Relaxed structures: CaNi3Si2

One point defect at a time was put into CaNi3Si2: Si vacancy; Ni-on-Si antisite; N interstitial. The perfect cell has 36 atoms. Its lattice was held, and the atoms relaxed.

A neutral Si vacancy in CaNi3Si2 (P6/mmm), 36-atom cell, relaxed in r2SCAN:
{"group": "R32", "cell": {"a": 8.952, "c": 21.448}, "sites": [["Ca", "9d", 0, 0.6656, 0], ["Ca", "9e", 0, 0.6859, 0.5], ["Ni", "18f", 0.0001, 0.1707, 0.583], ["Ni", "18f", 0.0053, 0.1674, 0.7483], ["Ni", "18f", 0.0054, 0.1678, 0.9166], ["Si", "3a", 0, 0, 0], ["Si", "6c", 0, 0, 0.1675], ["Si", "6c", 0, 0, 0.337], ["Si", "9d", 0, 0.3319, 0], ["Si", "9e", 0, 0.3441, 0.5]]}

A neutral Si vacancy in CaNi3Si2 (P6/mmm), 36-atom cell, relaxed in PBEsol:
{"group": "R32", "cell": {"a": 8.897, "c": 21.468}, "sites": [["Ca", "9d", 0, 0.666, 0], ["Ca", "9e", 0, 0.6858, 0.5], ["Ni", "18f", 0, 0.1695, 0.4176], ["Ni", "18f", 0.005, 0.1673, 0.7483], ["Ni", "18f", 0.0052, 0.168, 0.9167], ["Si", "3a", 0, 0, 0], ["Si", "6c", 0, 0, 0.1674], ["Si", "6c", 0, 0, 0.3368], ["Si", "9d", 0, 0.3329, 0], ["Si", "9e", 0, 0.3445, 0.5]]}

A neutral Ni-on-Si antisite in CaNi3Si2 (P6/mmm), 36-atom cell, relaxed in r2SCAN:
{"group": "R32", "cell": {"a": 8.952, "c": 21.448}, "sites": [["Ca", "9d", 0, 0.6634, 0], ["Ca", "9e", 0, 0.6745, 0.5], ["Ni", "3b", 0, 0, 0.5], ["Ni", "18f", 0.0014, 0.1709, 0.5861], ["Ni", "18f", 0.0031, 0.1667, 0.9156], ["Ni", "18f", 0.0042, 0.1686, 0.7494], ["Si", "3a", 0, 0, 0], ["Si", "6c", 0, 0, 0.1677], ["Si", "6c", 0, 0, 0.334], ["Si", "9d", 0, 0.3263, 0], ["Si", "9e", 0, 0.3307, 0.5]]}

A neutral Ni-on-Si antisite in CaNi3Si2 (P6/mmm), 36-atom cell, relaxed in PBEsol:
{"group": "R32", "cell": {"a": 8.897, "c": 21.468}, "sites": [["Ca", "9d", 0, 0.6638, 0], ["Ca", "9e", 0, 0.6742, 0.5], ["Ni", "3b", 0, 0, 0.5], ["Ni", "18f", 0.0012, 0.1701, 0.5861], ["Ni", "18f", 0.0029, 0.1669, 0.9157], ["Ni", "18f", 0.0038, 0.1686, 0.7496], ["Si", "3a", 0, 0, 0], ["Si", "6c", 0, 0, 0.1676], ["Si", "6c", 0, 0, 0.3336], ["Si", "9d", 0, 0.3271, 0], ["Si", "9e", 0, 0.3297, 0.5]]}

A neutral N interstitial in CaNi3Si2 (P6/mmm), 36-atom cell, relaxed in r2SCAN:
{"group": "C2/m", "cell": {"a": 15.204, "b": 8.952, "c": 8.822, "beta": 124.26}, "sites": [["Ca", "2b", 0, 0.5, 0], ["Ca", "2c", 0, 0, 0.5], ["Ca", "4i", 0.1621, 0.5, 0.824], ["Ca", "4i", 0.1676, 0, 0.3368], ["N", "2d", 0, 0.5, 0.5], ["Ni", "4i", 0.0872, 0, 0.9214], ["Ni", "4i", 0.0904, 0.5, 0.4075], ["Ni", "4i", 0.2477, 0.5, 0.2424], ["Ni", "8j", 0.0016, 0.2435, 0.2497], ["Ni", "8j", 0.1667, 0.2492, 0.0821], ["Ni", "8j", 0.1671, 0.2442, 0.58], ["Si", "4g", 0, 0.163, 0], ["Si", "4h", 0, 0.3078, 0.5], ["Si", "8j", 0.1659, 0.33, 0.3286], ["Si", "8j", 0.1672, 0.1674, 0.8337]]}

A neutral N interstitial in CaNi3Si2 (P6/mmm), 36-atom cell, relaxed in PBEsol:
{"group": "C2/m", "cell": {"a": 15.206, "b": 8.897, "c": 8.809, "beta": 124.59}, "sites": [["Ca", "2b", 0, 0.5, 0], ["Ca", "2c", 0, 0, 0.5], ["Ca", "4i", 0.1618, 0.5, 0.8234], ["Ca", "4i", 0.1676, 0, 0.3366], ["N", "2d", 0, 0.5, 0.5], ["Ni", "4i", 0.0872, 0, 0.9221], ["Ni", "4i", 0.0897, 0.5, 0.4085], ["Ni", "4i", 0.2472, 0.5, 0.2424], ["Ni", "8j", 0.0014, 0.2435, 0.2496], ["Ni", "8j", 0.1667, 0.2493, 0.0823], ["Ni", "8j", 0.1672, 0.244, 0.5804], ["Si", "4g", 0, 0.1635, 0], ["Si", "4h", 0, 0.3059, 0.5], ["Si", "8j", 0.1657, 0.3305, 0.3289], ["Si", "8j", 0.1676, 0.1666, 0.8346]]}
